Tetragonal HfZr2SnO8 from first principles

HfZr2SnO8 was derived from HfZr2TiO8 (P-4m2; itself made from ZrO2 by substitution) by replacing Ti by Sn.

PBEsol: plane-wave DFT (VASP), gave the structure
MACE-MPA-0: machine-learned potential, relaxed for itself
r2SCAN+rVV10: meta-GGA DFT (VASP), at the PBEsol geometry

Computing times, on virtual CPUs of a shared server
Method | k-points | One run
PBEsol (VASP) | 9×9×3 | 3.3 min on 1 CPU
r2SCAN+rVV10 (VASP) | 9×9×3 | 5.2 min on 2 CPUs
MACE-MPA-0 | n/a | under 1 s on 1 CPU
One run is the wall time to compute the 12-atom cell from scratch, at fixed geometry with those k-points, plus any analysis of its bands, orbitals and charges, which differs between methods.

A machine-learned potential finds that this structure, once disturbed, distorts and gains at least 21 meV per atom.

data_HfZr2SnO8
_symmetry_space_group_name_H-M 'P-4m2'
_symmetry_Int_Tables_number 115
_cell_length_a 3.574
_cell_length_b 3.574
_cell_length_c 10.485
_cell_angle_alpha 90
_cell_angle_beta 90
_cell_angle_gamma 90
loop_
_atom_site_label
_atom_site_fract_x
_atom_site_fract_y
_atom_site_fract_z
O1 0.5 0 0.3503
O2 0.5 0 0.0975
O3 0 0.5 0.1564
O4 0 0.5 0.4045
Sn1 0 0 0
Zr1 0.5 0.5 0.2531
Hf1 0 0 0.5

Hf has 8 O at 2.05 to 2.38 Å; Zr has 8 O at 2.05 to 2.42 Å; Sn has 8 O at 2.06 to 2.43 Å.

Property | PBEsol | MACE-MPA-0 | r2SCAN+rVV10
Band gap (eV) | 2.53 | n/a | 3.14
Formation energy (eV/atom) | −3.086 | −3.076 | n/a
Volume per atom (Å³) | 11.16 | 11.65 | n/a
Harmonic-mean electron mass (m_e) | 0.447 | n/a | n/a

In PBEsol the gap is direct; the valence edge is mainly O p; the conduction edge is mainly Sn s and O p.

At 0 K, MACE-MPA-0 finds it unstable, with imaginary vibration at the zone centre (down to 82i cm⁻¹).